Relaxed structures: NaNO2

In NaNO2, a fraction x of the Na atoms was replaced by Li. Every composition used one cell of 12 atoms with 3 of these sites, and the atoms and the lattice relaxed.

LiNO2 (Imm2), relaxed in PBEsol (VASP):
{"group": "Imm2", "cell": {"a": 3.176, "b": 5.074, "c": 4.999}, "sites": [["Li", "2a", 0, 0, 0.4164], ["N", "2a", 0, 0, 0.865], ["O", "4d", 0, 0.2085, 0.0038]]}
